Computed properties of ScVC2 (R-3m)

The starting structure is that of TiC (Fm-3m), with Ti replaced by equal parts of Sc and V in one ordered arrangement.

Method
We optimised the atoms and lattice with plane-wave PBE in Quantum ESPRESSO, keeping the symmetry. For comparison we relaxed it with the machine-learned potential PET-OMat-S.

Computing times, on virtual CPUs of a shared server
Method | k-points | One run
PBE (Quantum ESPRESSO) | 14×14×14 | 2.2 min on 1 CPU
PET-OMat-S | n/a | under 1 s on 1 CPU
One run is the wall time to compute the 4-atom cell from scratch, at fixed geometry with those k-points, plus any analysis of its bands, orbitals and charges, which differs between methods.

The density of states is a broadened average over interpolated bands, and can be 20% or more from the value at the Fermi level itself. The formation energy's elemental references include diamond-cubic C. The Fermi velocity is from interpolated bands, which at times puts it 10 to 20% too low.

Properties
Property | PBE | PET-OMat-S
Formation energy (eV/atom) | −0.508 | −0.482
Volume per atom (Å³) | 10.48 | 10.55
Bulk modulus (GPa) | n/a | 221
Density of states at E_F (states/eV per atom) | 0.22 | n/a
Mean Fermi velocity (10⁵ m/s) | 4.1 | n/a

It has no band gap in PBE, and the states at the Fermi level are mainly C p and V d.

Stability
At 0 K, PET-OMat-S finds a vibration that is very soft or unstable.

Structure
Trigonal, R-3m (No. 166, hexagonal axes), with a = 3.069 Å, c = 15.415 Å
C 6c (0, 0, 0.2408)
Sc 3a (0, 0, 0)
V 3b (0, 0, 1/2)